Crystal record: Sr2Cr2Ti4O13 (C2/m)

The starting structure is that of Ba2Ti6O13 (C2/m), with the Ti on one of its sites replaced by Cr, and Ba replaced by Sr.

VASP relaxed the atoms and the lattice in PBE+U, with PBE PAW potentials (O, Ti_pv, Cr_pv, Sr_sv), a 520 eV cutoff, Gaussian smearing of 0.05 eV, U = 3.7 eV on Cr d and 6×6×3 k-points along the computed cell's own vectors. r2SCAN was run once at that geometry, with no U, from the same starting spins. Its potential for Cr has the 3p shell in the core. The spins are collinear and spin–orbit coupling is left out, so no moment has an orbital part. An atom's moment is the part within a sphere round it, so the atoms' moments needn't add up to the cell's. In a test, such moments on V to Ni lay typically 0.2 to 0.4 μB from measured ordered moments. In a test, a search of spin orders like the one below ended with antiparallel spins for three in four known antiferromagnets, and with parallel ones for seven in eight ferromagnets.

Computing times, on virtual CPUs of a shared Intel Xeon server
Method | k-points | Work | Runs | Total CPU time
PBE+U (VASP) | 6×6×3 | 1 cell of 21 atoms, relaxed | 4 | 3.5 h
r2SCAN (VASP) | 6×6×3 | 1 cell of 21 atoms, fixed geometry | 1 | 97 min
A total includes any relaxation, mostly from another method's geometry, and further runs for band edges, spin states, other properties or references, whose cells and meshes can differ.

The PBE+U formation energy is against the pure elements, each relaxed by the same method but with no U on Cr. It includes the fitted corrections of Wang et al. (2021) that the Materials Project uses: −0.687 eV for each O and −1.999 eV for each Cr. In a test on known compounds, such values lay typically 0.05 eV per atom from measured enthalpies, and over 0.18 in one case of ten. It doesn't show whether the crystal is stable against other compounds.

Property | Method and value
Net spin moment of the 21-atom cell | PBE+U gives 0.00 μB, r2SCAN gives 0.00 μB
Formation energy | PBE+U gives −3.252 eV/atom
Volume | PBE+U gives 12.60 Å³ per atom

In PBE+U the state given has antiparallel spins that cancel, and a gap at the computed k-points. Its spins started with sizes of 4 μB on Cr. The crystal was first relaxed from a start with parallel spins, and one other pattern of signs was then tried at that geometry. That lay 1 meV per atom of Cr below the first state, so it was relaxed in its turn and is the one given. The first had parallel spins, with a net moment of 6.00 μB for this cell. So small a difference leaves the true order open. The relaxation kept the symmetry of the atoms and their starting spins. Any distortions of under 0.02 Å were then averaged out.

The crystal is monoclinic (C2/m). Its 21-atom cell in POSCAR format:
Sr2Cr2Ti4O13
1.0
0 -3.8713 0
-7.4515 1.9356 0.061
1.3462 0 -9.1872
O Ti Cr Sr
13 4 2 2
Direct
0.5 0 0
0.4396 0.8792 0.6988
0.5604 0.1208 0.3012
0.3753 0.7506 0.3859
0.6247 0.2494 0.6141
0.3372 0.6745 0.0927
0.6627 0.3255 0.9073
0.1975 0.3951 0.4276
0.8662 0.7323 0.8858
0.1338 0.2677 0.1142
0.2641 0.5283 0.7553
0.7359 0.4717 0.2447
0.8025 0.6049 0.5724
0.661 0.322 0.4337
0.339 0.678 0.5663
0.6238 0.2477 0.0813
0.3762 0.7523 0.9187
0.2582 0.5165 0.2453
0.7418 0.4835 0.7547
0.0522 0.1044 0.7665
0.9478 0.8956 0.2335

Spin moments in μB, in the same order of atoms:
PBE+U: 0.00 0.00 0.00 −0.01 0.01 −0.01 0.01 −0.01 0.01 −0.01 0.00 0.00 0.01 −0.01 0.01 −0.01 0.01 2.89 −2.89 0.00 0.00
r2SCAN: 0.00 0.00 0.00 0.00 0.00 −0.01 0.01 0.00 0.00 0.00 −0.02 0.02 0.00 −0.01 0.01 −0.02 0.02 2.82 −2.82 0.00 0.00